Relaxed structures from a DFT study of P on O's site in SnO2 (P42/mnm)

They can include metastable forms and reference structures, such as a clean host or a free molecule. Learned potentials proposed many of the starting structures, and made any amorphous part.

A periodic cell (O95PSn48, charge +5), relaxed in r2SCAN:
144
Lattice="-9.5187 -9.5187 0 9.5187 -9.5187 0 0 -9.5187 9.6027" pbc="T T T"
O -1.483 -15.686 0
Sn -4.754 -14.268 0
Sn 0.01 -14.264 0
O -3.276 -12.853 0
O 1.468 -12.853 0
O 3.338 -11.062 0
O -1.47 -10.968 0
O -6.508 -10.661 0.001
P -7.868 -9.691 0.003
Sn 0.017 -9.528 0
Sn 4.607 -9.535 0
Sn -4.649 -9.442 0.001
Sn 7.71 -9.44 0.001
O 1.518 -8.096 0
O -3.26 -8.031 0
O 6.258 -8.035 0
O -6.312 -6.322 0
O -1.44 -6.223 0
O 3.345 -6.225 0
Sn -4.799 -4.823 0
Sn 0.034 -4.825 0
O -3.366 -3.365 0
O 1.509 -3.332 0
O -1.326 -1.776 0
O -8.486 -10.355 1.332
O 5.946 -10.322 1.448
O -0.981 -18.054 1.574
O 0.897 -15.292 1.581
O -3.871 -15.167 1.612
O -0.906 -13.38 1.614
O 3.789 -13.43 1.597
O -5.638 -13.309 1.587
Sn 7.123 -12.101 1.623
Sn -2.369 -11.912 1.599
Sn 2.368 -11.926 1.605
O -3.906 -10.497 1.572
O 0.943 -10.457 1.602
O -5.705 -8.592 1.582
O -0.899 -8.592 1.598
O 3.871 -8.611 1.618
Sn -2.347 -7.135 1.606
Sn 2.402 -7.143 1.598
O -3.862 -5.715 1.604
O 0.978 -5.677 1.61
O -0.897 -3.924 1.606
Sn 2.442 -16.601 1.709
Sn -2.366 -16.459 1.683
Sn -7.167 -12.048 1.679
O -1.4 -20.533 3.115
Sn -0.047 -19.007 3.18
O 1.457 -17.63 3.166
O -3.289 -17.545 3.184
O -6.195 -15.732 3.188
Sn -4.757 -14.257 3.233
Sn 0.028 -14.266 3.22
Sn 4.751 -14.282 3.213
O -8.112 -12.814 3.249
O -3.291 -12.817 3.208
O 1.47 -12.82 3.211
O 6.181 -12.81 3.233
O -6.26 -10.964 3.167
O -1.45 -10.968 3.189
O 3.389 -10.994 3.152
Sn -4.756 -9.544 3.204
Sn 0.006 -9.523 3.199
Sn 4.829 -9.517 3.196
O -3.309 -8.092 3.172
O 1.469 -8.082 3.182
O -1.456 -6.232 3.205
Sn 0.014 -4.819 3.224
O -1.43 -15.699 3.275
O 3.315 -15.742 3.274
O -0.904 -22.872 4.786
Sn -2.332 -21.411 4.809
Sn 2.399 -21.373 4.83
O -3.793 -19.961 4.789
O 0.924 -19.943 4.763
O 3.843 -18.152 4.809
O -0.939 -18.124 4.791
Sn -2.402 -16.677 4.833
Sn 2.391 -16.699 4.846
O -3.834 -15.204 4.81
O 0.947 -15.237 4.789
O 5.684 -15.203 4.792
O -0.904 -13.354 4.817
O -5.694 -13.332 4.801
O 3.824 -13.332 4.802
Sn -2.331 -11.892 4.794
Sn 2.398 -11.855 4.774
O -3.791 -10.442 4.814
O 0.925 -10.423 4.84
O -0.939 -8.605 4.813
O 3.845 -8.632 4.794
Sn -2.402 -7.159 4.771
Sn 2.39 -7.18 4.757
O 0.946 -5.719 4.815
O -6.203 -15.742 6.328
O 8.087 -15.698 6.328
Sn 0.028 -23.784 6.383
O 1.47 -22.338 6.393
O -1.451 -20.486 6.414
Sn -4.757 -19.062 6.399
Sn 0.006 -19.042 6.404
Sn 4.829 -19.036 6.407
O -3.31 -17.61 6.432
O 1.47 -17.602 6.42
O 6.226 -17.543 6.419
O -1.455 -15.751 6.398
O 3.324 -15.732 6.414
Sn -4.766 -14.282 6.39
Sn 0.014 -14.338 6.379
Sn 4.761 -14.256 6.37
O -3.337 -12.81 6.37
O 1.405 -12.812 6.355
O 6.227 -12.817 6.395
O 3.257 -10.963 6.437
Sn -0.047 -9.488 6.423
O 1.459 -8.112 6.437
O 3.388 -20.513 6.451
O -1.399 -11.015 6.488
Sn -7.076 -16.599 7.893
Sn 7.151 -16.459 7.919
Sn 2.352 -12.047 7.925
O 0.897 -24.81 8.021
O -0.906 -22.898 7.989
O 3.788 -22.95 8.006
Sn -2.37 -21.431 8.004
Sn 2.368 -21.445 7.998
O -3.907 -20.015 8.031
O 0.943 -19.976 8.002
O -5.708 -18.111 8.023
O -0.899 -18.111 8.005
O 3.871 -18.13 7.985
O 8.533 -18.055 8.028
Sn -2.347 -16.653 7.998
Sn 2.401 -16.662 8.005
O -3.863 -15.234 7.999
O 0.978 -15.196 7.993
O 5.648 -15.166 7.991
O -0.898 -13.443 7.997
O 3.88 -13.309 8.017
Sn -2.396 -12.1 7.98
O 5.944 -19.841 8.154
O 1.033 -10.352 8.275

A periodic cell (O47PSn24, charge +5), relaxed in r2SCAN:
72
Lattice="9.5187 0 0 0 9.5187 0 0 0 9.6027" pbc="T T T"
O 6.221 1.498 0
P 0.337 2.785 0.003
O 8.313 3.213 0.001
Sn 9.261 5.646 0.006
O 1.571 6.246 0
O 6.231 6.229 0.002
O 8.29 7.67 0.003
O 3.424 8.006 -0.001
Sn 9.455 9.352 0.002
Sn 4.789 9.518 0
O 0.853 3.657 1.275
O 8.596 0.879 1.542
O 3.801 0.839 1.589
O 5.727 3.826 1.591
O 3.839 5.601 1.593
Sn 2.504 7.16 1.625
O 1.036 8.658 1.559
O 5.745 8.684 1.593
Sn 7.074 2.3 1.663
Sn 2.604 2.413 1.717
O 8.411 5.58 1.739
Sn 7.009 7.148 1.676
O 1.442 1.521 3.131
O 1.426 6.144 3.109
O 6.169 1.441 3.236
O 8.143 3.197 3.167
Sn 9.476 4.726 3.246
Sn 4.81 4.771 3.23
O 3.339 8.002 3.242
O 8.114 8.043 3.16
Sn 0.041 9.504 3.2
Sn 4.752 9.478 3.239
O 3.34 3.341 3.273
O 6.163 6.272 3.259
O 3.783 0.887 4.801
O 8.638 0.897 4.803
Sn 2.353 2.342 4.798
Sn 7.167 2.339 4.801
O 0.932 3.82 4.802
O 5.775 3.854 4.801
O 3.806 5.633 4.801
O 8.562 5.656 4.804
Sn 2.342 7.044 4.8
Sn 7.194 7.187 4.803
O 0.967 8.572 4.802
O 5.74 8.621 4.801
O 3.345 3.34 6.321
O 6.166 6.272 6.348
O 6.173 1.439 6.368
O 8.14 3.2 6.435
Sn 9.479 4.724 6.361
Sn 4.811 4.773 6.373
O 3.339 8.002 6.36
O 8.115 8.043 6.446
Sn 0.043 9.505 6.405
Sn 4.754 9.476 6.363
O 1.445 1.518 6.464
O 1.431 6.142 6.493
Sn 7.076 2.301 7.941
Sn 2.609 2.412 7.875
O 8.422 5.577 7.872
Sn 7.015 7.144 7.931
O 3.801 0.836 8.012
O 5.728 3.825 8.011
O 3.838 5.601 8.009
Sn 2.503 7.159 7.978
O 1.034 8.656 8.046
O 5.747 8.682 8.011
O 8.605 0.887 8.065
O 0.856 3.626 8.317
O 3.331 3.164 9.599
Sn 4.801 4.753 9.601

A periodic cell (O47PSn24, charge +5), relaxed in r2SCAN:
72
Lattice="9.5187 0 0 0 9.5187 0 0 0 9.6027" pbc="T T T"
Sn 9.483 5.079 0.083
Sn 9.495 9.169 0.091
O 3.767 0.941 1.521
O 8.623 0.885 1.487
O 5.715 3.804 1.522
O 0.903 3.856 1.48
Sn 7.07 2.281 1.627
O 3.818 5.603 1.585
Sn 2.474 7.127 1.619
Sn 7.021 7.127 1.625
O 1.054 8.637 1.643
O 5.672 8.643 1.589
Sn 2.461 2.501 1.663
O 8.482 5.67 1.663
O 1.417 1.528 3.125
O 8.097 3.223 3.129
O 1.441 6.173 3.144
O 8.069 8.105 3.137
Sn 0.009 0.023 3.194
Sn 4.702 0.004 3.191
O 6.191 1.413 3.206
O 3.335 3.34 3.228
Sn 4.82 4.747 3.192
Sn 9.503 4.728 3.192
O 6.191 6.236 3.219
O 3.321 8.035 3.207
O 3.844 5.691 4.75
O 8.561 5.706 4.744
O 0.963 8.575 4.748
O 3.789 0.918 4.792
O 8.657 0.945 4.823
Sn 2.351 2.377 4.756
Sn 7.158 2.362 4.763
O 0.869 3.809 4.815
O 5.737 3.836 4.788
Sn 2.353 7.065 4.767
Sn 7.177 7.216 4.766
O 5.685 8.591 4.755
O 6.209 1.367 6.314
O 3.323 3.405 6.261
Sn 4.789 4.845 6.323
Sn 9.411 4.801 6.321
Sn 4.747 9.435 6.333
Sn 0.11 9.471 6.332
O 1.501 1.478 6.439
O 8.029 3.28 6.433
O 1.414 6.166 6.446
O 6.262 6.234 6.35
O 3.264 8.04 6.357
O 8.108 8.112 6.452
Sn 2.697 2.426 7.817
Sn 6.881 2.366 7.873
O 3.881 0.875 7.979
O 5.582 3.841 7.974
O 3.804 5.645 7.97
O 8.571 5.614 7.998
Sn 7.077 7.114 7.961
Sn 2.437 7.151 7.966
O 5.691 8.599 7.973
O 0.975 8.704 8.033
O 8.772 1.219 8.13
O 0.777 3.474 8.142
P 0.096 2.292 9.012
O 6.25 1.454 9.549
O 8.343 3.146 9.515
O 3.228 3.255 9.546
Sn 4.738 4.792 9.584
O 6.196 6.196 9.577
O 1.446 6.352 9.58
O 8.03 7.906 9.586
O 3.335 8.038 9.583
Sn 4.77 9.476 9.587

A periodic cell (O47PSn24, charge +5), relaxed in HSE06:
72
Lattice="9.5187 0 0 0 9.5187 0 0 0 9.6027" pbc="T T T"
O 1.055 8.711 1.288
O 5.744 8.611 1.525
O 3.866 0.953 1.551
O 8.635 1.082 1.645
O 0.938 3.778 1.573
O 5.593 3.839 1.584
O 8.622 5.621 1.584
O 3.857 5.688 1.575
Sn 7.109 6.997 1.617
Sn 2.488 2.476 1.691
Sn 7.134 2.587 1.675
Sn 2.363 6.994 1.656
O 1.513 1.421 3.138
O 6.222 1.484 3.147
O 3.285 8.082 3.122
O 8.139 8.079 3.093
Sn 9.514 0.061 3.203
O 3.327 3.346 3.248
O 8.051 3.361 3.25
Sn 0.016 4.75 3.215
Sn 4.769 4.808 3.233
O 6.232 6.235 3.231
O 1.414 6.254 3.219
Sn 4.799 9.51 3.183
O 3.855 0.891 4.786
O 8.595 0.952 4.784
Sn 2.396 2.343 4.785
Sn 7.093 2.371 4.784
O 0.94 3.801 4.785
O 5.672 3.852 4.786
O 3.828 5.75 4.785
O 8.639 5.726 4.785
Sn 2.4 7.214 4.784
Sn 7.234 7.198 4.785
O 5.744 8.617 4.785
O 0.933 8.655 4.785
O 3.327 3.345 6.323
O 8.051 3.36 6.32
Sn 4.769 4.807 6.338
O 6.232 6.235 6.34
O 1.416 6.251 6.35
Sn 9.513 0.061 6.367
O 1.51 1.422 6.433
O 6.225 1.483 6.422
Sn 0.016 4.749 6.355
O 3.286 8.081 6.448
Sn 4.801 9.509 6.388
O 8.138 8.079 6.478
O 8.637 1.082 7.926
Sn 2.488 2.474 7.882
Sn 7.135 2.586 7.895
Sn 2.363 6.993 7.913
O 3.87 0.954 8.017
O 0.938 3.777 7.997
O 5.594 3.838 7.987
O 8.623 5.622 7.986
O 3.856 5.686 7.995
Sn 7.109 6.997 7.954
O 5.746 8.61 8.046
O 1.053 8.706 8.279
Sn 4.826 0.063 9.586
Sn 8.176 0.22 9.587
O 6.463 1.341 9.586
O 3.237 3.235 9.587
O 8.031 3.319 9.586
Sn 0.027 4.733 9.586
Sn 4.731 4.756 9.587
O 1.528 6.19 9.587
O 6.198 6.159 9.587
O 8.087 7.853 9.587
O 3.055 8.351 9.585
P 1.72 9.356 9.583

A periodic cell (O47PSn24, charge +3), relaxed in HSE06:
72
Lattice="9.5187 0 0 0 9.5187 0 0 0 9.6027" pbc="T T T"
O 1.147 8.756 1.357
O 3.903 0.941 1.551
O 0.941 3.75 1.573
O 5.598 3.844 1.568
O 8.618 5.621 1.567
O 3.845 5.655 1.599
Sn 7.12 7.032 1.608
Sn 2.448 7.099 1.59
O 5.745 8.596 1.587
Sn 2.499 2.422 1.663
Sn 7.096 2.56 1.683
O 8.445 1.036 1.839
O 1.505 1.419 3.147
O 8.163 8.027 3.123
Sn 4.804 -0.001 3.193
Sn 9.513 0.037 3.21
O 6.145 1.554 3.2
O 3.326 3.319 3.232
O 8.033 3.41 3.241
Sn 0.044 4.772 3.195
Sn 4.764 4.795 3.224
O 6.243 6.216 3.221
O 1.45 6.28 3.159
O 3.329 8.074 3.17
O 3.831 0.882 4.785
O 8.598 0.953 4.784
Sn 2.394 2.345 4.787
Sn 7.12 2.401 4.785
O 0.955 3.822 4.785
O 5.673 3.875 4.786
O 3.817 5.717 4.785
O 8.681 5.731 4.785
Sn 2.395 7.184 4.785
Sn 7.229 7.164 4.785
O 0.939 8.639 4.785
O 5.777 8.627 4.785
O 3.326 3.319 6.339
O 8.033 3.41 6.329
Sn 4.763 4.795 6.346
Sn 9.512 0.036 6.359
O 1.502 1.419 6.423
O 6.147 1.553 6.369
Sn 0.045 4.771 6.375
O 6.242 6.216 6.351
O 1.452 6.277 6.41
O 8.162 8.026 6.449
O 3.33 8.073 6.4
Sn 4.805 9.517 6.377
O 8.444 1.038 7.731
Sn 2.499 2.419 7.907
Sn 7.096 2.56 7.887
O 3.906 0.941 8.018
O 0.941 3.747 7.997
O 5.596 3.842 8.003
O 8.619 5.622 8.002
O 3.845 5.655 7.971
Sn 7.12 7.032 7.965
Sn 2.448 7.099 7.979
O 5.745 8.596 7.984
O 1.143 8.752 8.21
P 1.2 0.127 9.584
Sn 8.33 0.34 9.586
O 6.465 1.306 9.587
O 8.081 3.241 9.586
O 3.249 3.253 9.586
Sn 0.051 4.732 9.586
Sn 4.714 4.781 9.587
O 1.51 6.2 9.586
O 6.198 6.159 9.588
O 7.991 7.943 9.587
O 3.344 8.046 9.586
Sn 4.8 9.468 9.586

A periodic cell (O47PSn24, charge +2, net moment 1 μB), relaxed in HSE06:
72
Lattice="9.5187 0 0 0 9.5187 0 0 0 9.6027" pbc="T T T"
Sn 4.96 0.079 0.018
O 3.252 3.345 0.001
Sn 0.026 4.745 0.004
O 1.549 6.238 0.007
O 2.933 8.671 0.038
P 1.956 0.484 0.153
O 8.638 0.964 1.579
O 4.116 1.062 1.643
Sn 7.159 2.43 1.62
O 0.94 3.775 1.581
O 5.623 3.812 1.601
O 8.678 5.702 1.598
O 3.871 5.765 1.585
Sn 7.111 7.045 1.624
O 0.87 8.524 1.637
O 5.608 8.479 1.577
Sn 2.519 2.43 1.696
Sn 2.316 7.078 1.689
Sn 9.509 0.015 3.196
O 1.529 1.416 3.211
O 6.312 1.402 3.204
O 8.041 3.336 3.206
Sn 0.015 4.718 3.212
Sn 4.777 4.777 3.22
O 1.495 6.137 3.247
O 6.261 6.163 3.221
O 3.263 8.105 3.177
O 8.016 8.088 3.167
Sn 4.815 9.497 3.219
O 3.297 3.369 3.265
O 3.889 0.931 4.809
O 8.644 0.958 4.794
Sn 2.38 2.335 4.813
Sn 7.132 2.374 4.802
O 0.891 3.756 4.805
O 5.661 3.814 4.803
O 8.641 5.696 4.795
O 3.89 5.755 4.795
Sn 7.18 7.139 4.793
Sn 2.394 7.161 4.798
O 5.651 8.534 4.813
O 0.886 8.556 4.78
O 1.511 6.11 6.337
O 1.535 1.403 6.44
O 6.255 1.43 6.41
O 8.034 3.341 6.386
O 3.294 3.368 6.352
Sn 0.005 4.727 6.382
Sn 4.762 4.791 6.382
O 6.254 6.162 6.375
O 3.233 8.115 6.435
O 7.979 8.096 6.407
Sn 4.784 9.504 6.407
Sn 9.515 9.503 6.367
O 8.607 0.976 7.938
Sn 2.498 2.457 7.925
Sn 2.268 7.085 7.911
O 0.724 8.388 7.903
O 3.989 1.024 8.025
Sn 7.147 2.448 7.972
O 0.927 3.771 8.026
O 5.61 3.818 7.996
O 8.672 5.693 8
O 3.851 5.776 8.02
Sn 7.108 7.049 7.964
O 5.596 8.502 8.036
Sn 9.188 9.418 9.524
O 6.402 1.43 9.591
O 8.048 3.352 9.598
Sn 4.748 4.774 9.599
O 6.259 6.119 9.595
O 7.879 8.014 9.596

A periodic cell (O47PSn24, charge +1), relaxed in HSE06:
72
Lattice="9.5187 0 0 0 9.5187 0 0 0 9.6027" pbc="T T T"
Sn 4.941 0.095 -0.001
P 1.939 0.656 0.001
O 6.406 1.431 -0.001
O 3.263 3.388 0
O 8.055 3.353 0
Sn 0.035 4.75 0
Sn 4.736 4.78 0
O 6.26 6.115 0
O 1.565 6.25 0
O 7.868 8.03 0
O 2.904 8.776 0.001
Sn 9.238 9.392 -0.001
O 8.609 0.955 1.62
O 4.138 1.083 1.637
Sn 7.157 2.431 1.623
O 0.932 3.793 1.586
O 5.63 3.826 1.606
O 8.67 5.706 1.598
O 3.865 5.802 1.589
Sn 7.105 7.054 1.629
O 5.59 8.478 1.567
Sn 2.489 2.398 1.669
Sn 2.284 7.119 1.687
O 0.719 8.384 1.686
O 1.524 1.393 3.221
O 6.311 1.415 3.212
O 8.042 3.349 3.209
O 3.278 3.362 3.242
Sn 0.02 4.732 3.211
Sn 4.755 4.777 3.212
O 6.253 6.152 3.222
O 3.237 8.137 3.177
O 7.964 8.099 3.192
Sn 4.815 9.511 3.206
Sn 9.504 9.513 3.212
O 1.522 6.122 3.255
O 3.91 0.945 4.801
O 8.641 0.955 4.801
Sn 2.377 2.333 4.801
Sn 7.146 2.385 4.801
O 0.89 3.766 4.801
O 5.651 3.812 4.801
O 8.644 5.702 4.801
O 3.889 5.756 4.801
Sn 7.164 7.128 4.801
Sn 2.392 7.167 4.801
O 0.86 8.53 4.801
O 5.634 8.523 4.801
O 1.522 6.122 6.348
O 1.524 1.393 6.382
O 6.311 1.415 6.391
O 8.043 3.349 6.393
O 3.279 3.362 6.36
Sn 0.02 4.732 6.391
Sn 4.755 4.777 6.39
O 6.253 6.152 6.38
O 3.236 8.137 6.426
O 7.964 8.099 6.41
Sn 4.816 9.51 6.397
Sn 9.504 9.512 6.39
Sn 2.49 2.399 7.933
Sn 2.284 7.119 7.916
O 0.718 8.382 7.917
O 8.61 0.956 7.981
O 4.137 1.082 7.964
Sn 7.157 2.431 7.979
O 0.932 3.792 8.017
O 5.63 3.826 7.997
O 8.67 5.705 8.004
O 3.865 5.801 8.013
Sn 7.105 7.054 7.974
O 5.591 8.478 8.037

A periodic cell (O47PSn24, net moment 1 μB), relaxed in HSE06:
72
Lattice="9.5187 0 0 0 9.5187 0 0 0 9.6027" pbc="T T T"
Sn 4.803 0.004 0
P 1.669 1.105 -0.001
O 6.281 1.429 0
O 8.082 3.293 0
O 3.334 3.413 0
Sn 0.008 4.765 0
Sn 4.774 4.786 0
O 1.49 6.2 0
O 6.226 6.163 0
O 7.911 7.961 0
O 3.255 8.13 0
Sn 9.252 9.329 0
O 8.536 0.875 1.627
O 3.998 1.002 1.629
Sn 7.139 2.383 1.612
O 5.674 3.83 1.617
O 0.938 3.874 1.612
O 3.873 5.721 1.62
O 8.6 5.685 1.602
Sn 2.37 7.138 1.611
Sn 7.092 7.073 1.639
O 0.796 8.45 1.643
O 5.662 8.541 1.602
Sn 2.495 2.506 1.695
O 1.486 1.444 3.218
O 6.253 1.449 3.222
O 8.071 3.312 3.197
Sn 0.01 4.769 3.209
Sn 4.783 4.779 3.219
O 1.503 6.181 3.219
O 6.242 6.187 3.237
O 3.274 8.104 3.193
O 8.025 8.067 3.195
Sn 0.009 9.512 3.202
Sn 4.787 9.517 3.208
O 3.316 3.355 3.279
O 3.867 0.935 4.801
O 8.623 0.924 4.801
Sn 2.349 2.333 4.801
Sn 7.164 2.384 4.801
O 0.908 3.816 4.802
O 5.7 3.84 4.801
O 3.885 5.734 4.801
O 8.618 5.699 4.801
Sn 2.392 7.151 4.801
Sn 7.17 7.161 4.801
O 0.9 8.568 4.801
O 5.668 8.568 4.801
O 3.316 3.354 6.324
O 1.487 1.444 6.385
O 6.252 1.45 6.38
O 8.072 3.312 6.406
Sn 0.01 4.768 6.394
Sn 4.783 4.779 6.383
O 1.503 6.181 6.383
O 6.242 6.187 6.365
O 3.275 8.103 6.409
O 8.025 8.068 6.407
Sn 0.009 9.512 6.401
Sn 4.788 9.516 6.393
Sn 2.496 2.505 7.908
O 8.535 0.875 7.974
O 3.998 1.002 7.973
Sn 7.139 2.383 7.99
O 5.674 3.83 7.986
O 0.939 3.873 7.991
O 3.873 5.72 7.982
O 8.6 5.684 8
Sn 2.37 7.138 7.991
Sn 7.092 7.073 7.963
O 0.796 8.45 7.96
O 5.662 8.541 8

A periodic cell (O47PSn24, charge -1), relaxed in HSE06:
72
Lattice="9.5187 0 0 0 9.5187 0 0 0 9.6027" pbc="T T T"
Sn 4.708 0.045 0.001
P 1.891 0.887 0.001
O 6.278 1.419 -0.001
O 8.067 3.291 0
Sn 4.763 4.803 0
Sn 9.501 4.77 0
O 1.47 6.195 -0.001
O 6.229 6.181 0
O 3.383 7.945 -0.001
O 7.955 8.012 0
Sn 9.302 9.428 -0.001
O 8.529 0.887 1.649
Sn 7.118 2.374 1.613
O 5.683 3.841 1.612
O 0.912 3.883 1.612
O 3.861 5.705 1.636
O 8.584 5.7 1.604
Sn 2.364 7.128 1.611
Sn 7.097 7.118 1.625
O 5.658 8.565 1.593
O 4.098 1.092 1.686
Sn 2.433 2.471 1.651
O 0.775 8.41 1.674
Sn 4.803 0.007 3.21
O 1.475 1.434 3.233
O 6.284 1.445 3.248
O 8.063 3.329 3.193
Sn 0.005 4.776 3.205
Sn 4.769 4.762 3.214
O 1.51 6.171 3.229
O 6.228 6.191 3.221
O 3.278 8.111 3.189
O 8.009 8.075 3.213
Sn 0.009 9.502 3.204
O 3.278 3.354 3.251
O 3.871 0.938 4.801
O 8.633 0.922 4.801
Sn 2.355 2.344 4.801
Sn 7.192 2.395 4.801
O 0.891 3.815 4.801
O 5.689 3.831 4.801
O 3.884 5.728 4.801
O 8.608 5.7 4.8
Sn 7.144 7.14 4.801
Sn 2.404 7.158 4.801
O 0.897 8.55 4.801
O 5.657 8.557 4.802
Sn 4.803 0.006 6.393
O 1.473 1.435 6.369
O 6.279 1.449 6.356
O 8.064 3.329 6.41
O 3.278 3.353 6.352
Sn 0.004 4.777 6.397
Sn 4.769 4.761 6.389
O 1.508 6.173 6.372
O 6.228 6.19 6.381
O 3.28 8.109 6.412
O 8.01 8.073 6.39
Sn 0.009 9.502 6.398
O 4.088 1.084 7.918
O 0.78 8.414 7.929
O 8.527 0.885 7.953
Sn 7.12 2.375 7.99
Sn 2.428 2.471 7.952
O 5.684 3.842 7.991
O 0.911 3.885 7.99
O 3.861 5.706 7.966
O 8.583 5.7 7.998
Sn 2.365 7.128 7.991
Sn 7.096 7.117 7.978
O 5.658 8.565 8.01
O 3.321 3.441 9.602

A periodic cell (O47PSn24, charge +5), relaxed in DD-RSH-CAM:
72
Lattice="9.5187 0 0 0 9.5187 0 0 0 9.6027" pbc="T T T"
O 1.071 8.695 1.282
O 5.728 8.611 1.533
O 3.876 0.96 1.554
O 0.943 3.787 1.573
O 5.602 3.849 1.582
O 8.626 5.626 1.583
O 3.857 5.676 1.576
Sn 7.106 7.003 1.615
O 8.609 1.064 1.667
Sn 2.495 2.481 1.699
Sn 7.129 2.588 1.683
Sn 2.368 6.986 1.661
O 1.504 1.428 3.14
O 3.286 8.072 3.126
O 8.134 8.077 3.099
Sn 9.508 0.063 3.214
O 6.219 1.496 3.156
O 8.054 3.362 3.248
Sn 0.017 4.752 3.216
Sn 4.772 4.806 3.234
O 1.424 6.244 3.223
O 6.236 6.235 3.227
Sn 4.795 9.516 3.185
O 3.333 3.344 3.253
O 3.849 0.889 4.785
O 8.595 0.959 4.785
Sn 2.395 2.35 4.786
Sn 7.094 2.381 4.785
O 0.936 3.804 4.785
O 5.679 3.864 4.785
O 3.838 5.746 4.785
O 8.638 5.724 4.785
Sn 2.403 7.207 4.785
Sn 7.227 7.194 4.785
O 5.738 8.618 4.785
O 0.933 8.653 4.785
O 3.333 3.343 6.318
O 8.054 3.362 6.322
Sn 4.771 4.805 6.337
O 1.426 6.242 6.347
O 6.236 6.234 6.343
Sn 9.508 0.063 6.356
O 1.503 1.428 6.43
O 6.221 1.494 6.414
Sn 0.018 4.751 6.354
O 3.287 8.072 6.444
Sn 4.796 9.515 6.385
O 8.134 8.077 6.471
O 8.611 1.064 7.904
Sn 2.495 2.479 7.872
Sn 7.13 2.588 7.887
Sn 2.368 6.985 7.909
O 3.879 0.96 8.015
O 0.943 3.785 7.998
O 5.602 3.848 7.989
O 8.627 5.626 7.987
O 3.857 5.675 7.993
Sn 7.107 7.002 7.955
O 5.729 8.611 8.037
O 1.069 8.69 8.287
Sn 4.828 0.066 9.586
Sn 8.18 0.238 9.587
O 6.467 1.343 9.587
O 3.236 3.229 9.587
O 8.038 3.302 9.587
Sn 0.028 4.734 9.586
Sn 4.737 4.757 9.586
O 1.54 6.188 9.586
O 6.199 6.158 9.586
O 8.037 7.873 9.586
O 3.055 8.358 9.585
P 1.721 9.324 9.584

A periodic cell (O47PSn24, charge +3), relaxed in DD-RSH-CAM:
72
Lattice="9.5187 0 0 0 9.5187 0 0 0 9.6027" pbc="T T T"
O 1.159 8.746 1.347
O 3.904 0.939 1.552
O 0.947 3.764 1.573
O 5.605 3.848 1.571
O 3.848 5.644 1.599
O 8.622 5.628 1.569
Sn 7.11 7.028 1.607
Sn 2.457 7.092 1.589
O 5.734 8.596 1.591
Sn 2.502 2.426 1.669
Sn 7.1 2.561 1.689
O 8.44 1.03 1.837
O 8.152 8.031 3.122
Sn 4.802 0.004 3.194
Sn 9.505 0.044 3.217
O 1.497 1.428 3.15
O 6.154 1.555 3.203
O 3.33 3.315 3.234
O 8.041 3.406 3.241
Sn 0.045 4.777 3.195
Sn 4.762 4.794 3.225
O 6.243 6.217 3.222
O 1.459 6.278 3.162
O 3.33 8.069 3.17
O 3.831 0.884 4.785
O 8.597 0.958 4.785
Sn 2.393 2.35 4.785
Sn 7.119 2.41 4.785
O 0.955 3.83 4.785
O 5.678 3.883 4.785
O 3.824 5.716 4.785
O 8.676 5.731 4.785
Sn 2.399 7.184 4.785
Sn 7.223 7.169 4.785
O 0.935 8.643 4.785
O 5.766 8.627 4.785
O 3.33 3.313 6.338
O 8.041 3.406 6.329
Sn 4.761 4.793 6.345
O 6.242 6.216 6.348
Sn 4.803 0.003 6.376
Sn 9.506 0.044 6.353
O 1.496 1.429 6.42
O 6.155 1.554 6.367
Sn 0.046 4.776 6.375
O 1.461 6.275 6.407
O 8.153 8.032 6.448
O 3.331 8.068 6.399
O 8.44 1.031 7.732
Sn 2.5 2.424 7.905
Sn 7.1 2.562 7.881
O 3.906 0.939 8.017
O 0.947 3.763 7.998
O 5.604 3.847 8
O 3.848 5.644 7.971
O 8.623 5.628 8.001
Sn 7.11 7.027 7.962
Sn 2.456 7.091 7.98
O 5.735 8.595 7.979
O 1.156 8.742 8.222
P 1.181 0.11 9.584
Sn 8.324 0.335 9.586
O 6.477 1.301 9.586
O 3.254 3.244 9.588
O 8.077 3.242 9.586
Sn 0.052 4.737 9.586
Sn 4.722 4.776 9.587
O 1.516 6.198 9.586
O 6.197 6.152 9.586
O 7.942 7.947 9.586
O 3.358 8.029 9.585
Sn 4.795 9.464 9.586

A periodic cell (O47PSn24, charge +2, net moment 1 μB), relaxed in DD-RSH-CAM:
72
Lattice="9.5187 0 0 0 9.5187 0 0 0 9.6027" pbc="T T T"
Sn 4.948 0.098 0.016
O 3.277 3.321 0.001
Sn 0.021 4.745 0.002
O 1.535 6.27 0.006
O 2.925 8.716 0.054
P 1.943 0.477 0.181
O 8.6 0.923 1.583
Sn 7.161 2.427 1.62
O 0.96 3.805 1.58
O 5.646 3.836 1.6
O 3.848 5.738 1.583
O 8.656 5.679 1.597
Sn 7.11 7.052 1.623
O 5.643 8.519 1.572
O 4.096 1.049 1.651
Sn 2.521 2.442 1.703
Sn 2.308 7.067 1.702
O 0.902 8.534 1.672
Sn 9.51 0.011 3.2
O 1.507 1.446 3.215
O 6.289 1.431 3.206
O 8.064 3.308 3.203
Sn 0.009 4.717 3.214
Sn 4.782 4.777 3.221
O 6.236 6.191 3.214
O 3.293 8.073 3.178
O 8.033 8.062 3.173
Sn 4.816 9.5 3.22
O 3.32 3.353 3.271
O 1.475 6.148 3.256
O 3.869 0.907 4.809
O 8.627 0.934 4.794
Sn 2.377 2.338 4.816
Sn 7.135 2.374 4.801
O 0.903 3.773 4.804
O 5.689 3.84 4.802
O 3.876 5.732 4.796
O 8.611 5.665 4.794
Sn 7.173 7.133 4.791
Sn 2.401 7.16 4.796
O 0.912 8.579 4.78
O 5.672 8.558 4.812
O 1.483 6.125 6.322
O 1.514 1.427 6.438
O 6.24 1.452 6.403
O 8.054 3.314 6.388
O 3.316 3.351 6.35
Sn 0 4.721 6.379
Sn 4.766 4.789 6.38
O 6.228 6.189 6.378
O 3.26 8.08 6.435
O 8.001 8.063 6.402
Sn 4.785 9.506 6.405
Sn 9.514 9.498 6.361
O 8.569 0.938 7.93
Sn 2.504 2.456 7.922
Sn 2.256 7.067 7.894
O 0.756 8.412 7.886
O 3.982 1.014 8.008
Sn 7.145 2.444 7.968
O 0.952 3.799 8.028
O 5.633 3.842 7.994
O 3.826 5.746 8.018
O 8.652 5.669 7.998
Sn 7.104 7.052 7.963
O 5.625 8.537 8.039
Sn 9.185 9.417 9.518
O 6.365 1.472 9.591
O 8.077 3.319 9.595
Sn 4.751 4.772 9.598
O 6.228 6.153 9.595
O 7.923 7.971 9.592
